Relaxed structures: Y5Cu4Ga

A uniaxial stress strained Y5Cu4Ga along [001]. Positive strain is tensile. The atoms and the rest of the lattice relaxed, so that the only stress is the imposed one.

Y5Cu4Ga (P4/mmm), relaxed in PBEsol (VASP):
{"group": "P4/mmm", "cell": {"a": 3.438, "c": 17.3}, "sites": [["Cu", "2h", 0.5, 0.5, 0.0978], ["Cu", "2h", 0.5, 0.5, 0.2959], ["Ga", "1d", 0.5, 0.5, 0.5], ["Y", "1a", 0, 0, 0], ["Y", "2g", 0, 0, 0.1974], ["Y", "2g", 0, 0, 0.3947]]}

Y5Cu4Ga (P4/mmm), -2.4% uniaxial strain along [001], relaxed in r2SCAN (VASP):
{"group": "P4/mmm", "cell": {"a": 3.506, "c": 17.038}, "sites": [["Cu", "2h", 0.5, 0.5, 0.0974], ["Cu", "2h", 0.5, 0.5, 0.2971], ["Ga", "1d", 0.5, 0.5, 0.5], ["Y", "1a", 0, 0, 0], ["Y", "2g", 0, 0, 0.1982], ["Y", "2g", 0, 0, 0.3952]]}

Y5Cu4Ga (P4/mmm), -2.4% uniaxial strain along [001], relaxed in PBEsol (VASP):
{"group": "P4/mmm", "cell": {"a": 3.462, "c": 16.885}, "sites": [["Cu", "2h", 0.5, 0.5, 0.0975], ["Cu", "2h", 0.5, 0.5, 0.297], ["Ga", "1d", 0.5, 0.5, 0.5], ["Y", "1a", 0, 0, 0], ["Y", "2g", 0, 0, 0.198], ["Y", "2g", 0, 0, 0.3954]]}

Y5Cu4Ga (P4/mmm), -1.2% uniaxial strain along [001], relaxed in r2SCAN (VASP):
{"group": "P4/mmm", "cell": {"a": 3.495, "c": 17.248}, "sites": [["Cu", "2h", 0.5, 0.5, 0.0978], ["Cu", "2h", 0.5, 0.5, 0.2968], ["Ga", "1d", 0.5, 0.5, 0.5], ["Y", "1a", 0, 0, 0], ["Y", "2g", 0, 0, 0.198], ["Y", "2g", 0, 0, 0.395]]}

Y5Cu4Ga (P4/mmm), -1.2% uniaxial strain along [001], relaxed in PBEsol (VASP):
{"group": "P4/mmm", "cell": {"a": 3.45, "c": 17.092}, "sites": [["Cu", "2h", 0.5, 0.5, 0.0977], ["Cu", "2h", 0.5, 0.5, 0.2964], ["Ga", "1d", 0.5, 0.5, 0.5], ["Y", "1a", 0, 0, 0], ["Y", "2g", 0, 0, 0.1977], ["Y", "2g", 0, 0, 0.395]]}

Y5Cu4Ga (P4/mmm), +1.2% uniaxial strain along [001], relaxed in r2SCAN (VASP):
{"group": "P4/mmm", "cell": {"a": 3.472, "c": 17.667}, "sites": [["Cu", "2h", 0.5, 0.5, 0.0978], ["Cu", "2h", 0.5, 0.5, 0.2957], ["Ga", "1d", 0.5, 0.5, 0.5], ["Y", "1a", 0, 0, 0], ["Y", "2g", 0, 0, 0.1972], ["Y", "2g", 0, 0, 0.3943]]}

Y5Cu4Ga (P4/mmm), +1.2% uniaxial strain along [001], relaxed in PBEsol (VASP):
{"group": "P4/mmm", "cell": {"a": 3.427, "c": 17.508}, "sites": [["Cu", "2h", 0.5, 0.5, 0.0979], ["Cu", "2h", 0.5, 0.5, 0.2955], ["Ga", "1d", 0.5, 0.5, 0.5], ["Y", "1a", 0, 0, 0], ["Y", "2g", 0, 0, 0.1971], ["Y", "2g", 0, 0, 0.3944]]}

Y5Cu4Ga (P4/mmm), +2.4% uniaxial strain along [001], relaxed in r2SCAN (VASP):
{"group": "P4/mmm", "cell": {"a": 3.462, "c": 17.876}, "sites": [["Cu", "2h", 0.5, 0.5, 0.0979], ["Cu", "2h", 0.5, 0.5, 0.2949], ["Ga", "1d", 0.5, 0.5, 0.5], ["Y", "1a", 0, 0, 0], ["Y", "2g", 0, 0, 0.1968], ["Y", "2g", 0, 0, 0.3938]]}

Y5Cu4Ga (P4/mmm), +2.4% uniaxial strain along [001], relaxed in PBEsol (VASP):
{"group": "P4/mmm", "cell": {"a": 3.414, "c": 17.715}, "sites": [["Cu", "2h", 0.5, 0.5, 0.0978], ["Cu", "2h", 0.5, 0.5, 0.2949], ["Ga", "1d", 0.5, 0.5, 0.5], ["Y", "1a", 0, 0, 0], ["Y", "2g", 0, 0, 0.1968], ["Y", "2g", 0, 0, 0.3941]]}

Y5Cu4Ga (P4/mmm), +2.4% uniaxial strain along [001], other dimensions held, relaxed in r2SCAN (VASP):
{"group": "P4/mmm", "cell": {"a": 3.483, "c": 17.876}, "sites": [["Cu", "2h", 0.5, 0.5, 0.0979], ["Cu", "2h", 0.5, 0.5, 0.295], ["Ga", "1d", 0.5, 0.5, 0.5], ["Y", "1a", 0, 0, 0], ["Y", "2g", 0, 0, 0.1969], ["Y", "2g", 0, 0, 0.3939]]}

Y5Cu4Ga (P4/mmm), +2.4% uniaxial strain along [001], other dimensions held, relaxed in PBEsol (VASP):
{"group": "P4/mmm", "cell": {"a": 3.438, "c": 17.715}, "sites": [["Cu", "2h", 0.5, 0.5, 0.0978], ["Cu", "2h", 0.5, 0.5, 0.295], ["Ga", "1d", 0.5, 0.5, 0.5], ["Y", "1a", 0, 0, 0], ["Y", "2g", 0, 0, 0.1969], ["Y", "2g", 0, 0, 0.3942]]}
